Computed properties of IrCo6 (R-3m)

The starting structure is that of Co (Fm-3m), with 1/7 of the Co replaced by Ir in one ordered arrangement.

Method
Structure relaxed by r2SCAN in our DFT code. Also run on that structure: GAM (VASP). Relaxed separately: PBEsol (our DFT code) and the machine-learned potential SevenNet-l3i5.

Computing times, on virtual CPUs of a shared AMD EPYC server
Method | k-points | One run
r2SCAN (our DFT code) | 16×16×16 | 5.3 min on 6 CPUs
r2SCAN (VASP) | 16×16×16 | not given
PBEsol (our DFT code) | 16×16×16 | 3.1 min on 4 CPUs
GAM (VASP) | 16×16×16 | not given
r2SCAN (our DFT code, second run) | 16×16×16 | 3.4 min on 4 CPUs
SevenNet-l3i5 | n/a | under 1 s on 1 CPU
PBEsol+DMFT (w2dynamics) | 16×16×16 | not given
One run is the wall time to compute the 7-atom cell from scratch, at fixed geometry with those k-points, plus any analysis of its bands, orbitals and charges, which differs between methods. DMFT's k-points and times are for primitive cells, which can have fewer atoms, and one run covers its bands and all the iterations of its loop.

r2SCAN tends to overstate a metal's moments. GAM is a nonseparable gradient functional of the Minnesota family, made for molecules, including those with transition metals. The density of states is a broadened average over interpolated bands, and can be 20% or more from the value at the Fermi level itself. Bulk IrCo6 was computed with parallel spins. At its relaxed geometry under PBEsol, one antiparallel start ends within 15 meV per magnetic atom, so the true order is left open.

Structure
data_IrCo6
_symmetry_space_group_name_H-M 'R-3m'
_symmetry_Int_Tables_number 166
_cell_length_a 2.563
_cell_length_b 2.563
_cell_length_c 42.882
_cell_angle_alpha 90
_cell_angle_beta 90
_cell_angle_gamma 120
loop_
_atom_site_label
_atom_site_fract_x
_atom_site_fract_y
_atom_site_fract_z
Co1 0 0 0.2829
Co2 0 0 0.4301
Co3 0 0 0.1434
Ir1 0 0 0

Properties
Property | r2SCAN | PBEsol | SevenNet-l3i5 | GAM
Formation energy (eV/atom) | 0.034 | 0.086 | 0.043 | n/a
Spin moment per atom (μB) | 1.71 | 1.42 | n/a | 1.65
Volume per atom (Å³) | 11.61 | 11.19 | 11.77 | n/a
Bulk modulus (GPa) | n/a | n/a | 207 | n/a
Density of states at E_F (states/eV per atom) | 0.82 | 1.27 | n/a | 1.17

It has no band gap in r2SCAN, and the states at the Fermi level are mainly Co d. Dynamical mean-field theory (PBEsol+DMFT in w2dynamics; U = 7.3 eV and J = 0.88 eV on Co d) describes the paramagnet at 600 K. Such results depend on U and J. The paramagnet is a Fermi liquid. It has a mass enhancement of 2.3 and unscreened d moments of up to 0.9 μB.

Stability
At 0 K, SevenNet-l3i5 finds no imaginary vibration at the zone centre. In r2SCAN it is unstable against its elements.